Relaxed structures: Ag3VS3Se

In Ag3VS3Se, every V atom was replaced by Nb or Ta. Each began in the structure of Ag3VS3Se, and the atoms and the lattice relaxed within its symmetry.

Ag3VS3Se (R3m), relaxed in r2SCAN+SOC (our DFT code):
{"group": "R3m", "cell": {"a": 8.644, "c": 10.11}, "sites": [["Ag", "9b", 0.1668, 0.3335, 0.0022], ["S", "9b", 0.1934, 0.3868, 0.7603], ["Se", "3a", 0, 0, 0.4056], ["V", "3a", 0, 0, 0.168]]}

Ag3VS3Se (R3m), relaxed in rMS-RPBEl (VASP):
{"group": "R3m", "cell": {"a": 8.642, "c": 10.284}, "sites": [["Ag", "9b", 0.001, 0.5005, 0.6677], ["S", "9b", 0.1925, 0.385, 0.762], ["Se", "3a", 0, 0, 0.4026], ["V", "3a", 0, 0, 0.1695]]}

Ag3VS3Se (R3m), relaxed in r2SCANh+SOC (our DFT code):
{"group": "R3m", "cell": {"a": 8.682, "c": 10.141}, "sites": [["Ag", "9b", 0.1669, 0.3339, 0.0024], ["S", "9b", 0.195, 0.3899, 0.761], ["Se", "3a", 0, 0, 0.4032], ["V", "3a", 0, 0, 0.1679]]}

Ag3NbS3Se (R3m), relaxed in r2SCAN (our DFT code):
{"group": "R3m", "cell": {"a": 8.709, "c": 10.297}, "sites": [["Ag", "9b", 0.0009, 0.5005, 0.6684], ["Nb", "3a", 0, 0, 0.1689], ["S", "9b", 0.1878, 0.3755, 0.7588], ["Se", "3a", 0, 0, 0.4107]]}

Ag3NbS3Se (R3m), relaxed in r2SCAN+SOC (our DFT code):
{"group": "R3m", "cell": {"a": 8.704, "c": 10.292}, "sites": [["Ag", "9b", 0.0009, 0.5005, 0.6684], ["Nb", "3a", 0, 0, 0.1689], ["S", "9b", 0.1877, 0.3753, 0.7588], ["Se", "3a", 0, 0, 0.4109]]}

Ag3NbS3Se (R3m), relaxed in rMS-RPBEl (VASP):
{"group": "R3m", "cell": {"a": 8.726, "c": 10.428}, "sites": [["Ag", "9b", 0.0011, 0.5005, 0.6681], ["Nb", "3a", 0, 0, 0.169], ["S", "9b", 0.1878, 0.3756, 0.7601], ["Se", "3a", 0, 0, 0.4076]]}

Ag3NbS3Se (R3m), relaxed in r2SCANh+SOC (our DFT code):
{"group": "R3m", "cell": {"a": 8.732, "c": 10.319}, "sites": [["Ag", "9b", 0.0007, 0.5004, 0.6685], ["Nb", "3a", 0, 0, 0.1689], ["S", "9b", 0.1888, 0.3775, 0.7593], ["Se", "3a", 0, 0, 0.4091]]}

Ag3TaS3Se (R3m), relaxed in PBEsol (our DFT code):
{"group": "R3m", "cell": {"a": 8.568, "c": 10.146}, "sites": [["Ag", "9b", 0.0015, 0.5008, 0.6683], ["S", "9b", 0.1859, 0.3718, 0.7579], ["Se", "3a", 0, 0, 0.4134], ["Ta", "3a", 0, 0, 0.1692]]}

Ag3TaS3Se (R3m), relaxed in LDA (VASP):
{"group": "R3m", "cell": {"a": 8.439, "c": 9.958}, "sites": [["Ag", "9b", 0.0013, 0.5006, 0.6685], ["S", "9b", 0.184, 0.3679, 0.7563], ["Se", "3a", 0, 0, 0.4176], ["Ta", "3a", 0, 0, 0.1691]]}

Ag3TaS3Se (R3m), relaxed in r2SCAN+SOC (our DFT code):
{"group": "R3m", "cell": {"a": 8.751, "c": 10.327}, "sites": [["Ag", "9b", 0.0006, 0.5003, 0.6684], ["S", "9b", 0.1892, 0.3784, 0.7592], ["Se", "3a", 0, 0, 0.4091], ["Ta", "3a", 0, 0, 0.1691]]}

Ag3TaS3Se (R3m), relaxed in rMS-RPBEl (VASP):
{"group": "R3m", "cell": {"a": 8.766, "c": 10.462}, "sites": [["Ag", "9b", 0.0006, 0.5003, 0.6682], ["S", "9b", 0.189, 0.3779, 0.7604], ["Se", "3a", 0, 0, 0.4062], ["Ta", "3a", 0, 0, 0.1691]]}

Ag3TaS3Se (R3m), relaxed in r2SCANh+SOC (our DFT code):
{"group": "R3m", "cell": {"a": 8.778, "c": 10.358}, "sites": [["Ag", "9b", 0.0004, 0.5002, 0.6685], ["S", "9b", 0.1901, 0.3803, 0.7597], ["Se", "3a", 0, 0, 0.4075], ["Ta", "3a", 0, 0, 0.169]]}

Ag3TaS3Se (R3m), relaxed in HSE06 (VASP):
{"group": "R3m", "cell": {"a": 8.839, "c": 10.469}, "sites": [["Ag", "9b", 0.0009, 0.5005, 0.6684], ["S", "9b", 0.1914, 0.3829, 0.7609], ["Se", "3a", 0, 0, 0.4041], ["Ta", "3a", 0, 0, 0.169]]}

Ag3NbS3Se (R3m), held on the lattice of Ag3VS3Se, relaxed in r2SCAN (our DFT code):
{"group": "R3m", "cell": {"a": 8.648, "c": 10.117}, "sites": [["Ag", "9b", 0.1668, 0.3336, 0.0024], ["Nb", "3a", 0, 0, 0.1685], ["S", "9b", 0.1866, 0.3733, 0.7568], ["Se", "3a", 0, 0, 0.4151]]}

Ag3NbS3Se (R3m), held on the lattice of Ag3VS3Se, relaxed in PBEsol (our DFT code):
{"group": "R3m", "cell": {"a": 8.454, "c": 9.953}, "sites": [["Ag", "9b", 0.0009, 0.5005, 0.6687], ["Nb", "3a", 0, 0, 0.1688], ["S", "9b", 0.1833, 0.3666, 0.7558], ["Se", "3a", 0, 0, 0.4191]]}

Ag3NbS3Se (R3m), held on the lattice of Ag3VS3Se, relaxed in LDA (VASP):
{"group": "R3m", "cell": {"a": 8.332, "c": 9.758}, "sites": [["Ag", "9b", 0.0004, 0.5002, 0.669], ["Nb", "3a", 0, 0, 0.1686], ["S", "9b", 0.1815, 0.3629, 0.754], ["Se", "3a", 0, 0, 0.4237]]}

Ag3NbS3Se (R3m), held on the lattice of Ag3VS3Se, relaxed in r2SCAN+SOC (our DFT code):
{"group": "R3m", "cell": {"a": 8.644, "c": 10.11}, "sites": [["Ag", "9b", 0.1668, 0.3336, 0.0024], ["Nb", "3a", 0, 0, 0.1685], ["S", "9b", 0.1865, 0.3731, 0.7567], ["Se", "3a", 0, 0, 0.4153]]}

Ag3NbS3Se (R3m), held on the lattice of Ag3VS3Se, relaxed in rMS-RPBEl (VASP):
{"group": "R3m", "cell": {"a": 8.641, "c": 10.283}, "sites": [["Ag", "9b", 0.0008, 0.5004, 0.6683], ["Nb", "3a", 0, 0, 0.1689], ["S", "9b", 0.1862, 0.3725, 0.7587], ["Se", "3a", 0, 0, 0.4112]]}

Ag3NbS3Se (R3m), held on the lattice of Ag3VS3Se, relaxed in r2SCANh+SOC (our DFT code):
{"group": "R3m", "cell": {"a": 8.68, "c": 10.142}, "sites": [["Ag", "9b", 0.1669, 0.3338, 0.0025], ["Nb", "3a", 0, 0, 0.1684], ["S", "9b", 0.1878, 0.3756, 0.7573], ["Se", "3a", 0, 0, 0.4134]]}

Ag3NbS3Se (R3m), held on the lattice of Ag3VS3Se, relaxed in HSE06 (VASP):
{"group": "R3m", "cell": {"a": 8.748, "c": 10.274}, "sites": [["Ag", "9b", 0.0003, 0.5001, 0.6689], ["Nb", "3a", 0, 0, 0.1686], ["S", "9b", 0.1897, 0.3794, 0.759], ["Se", "3a", 0, 0, 0.4089]]}
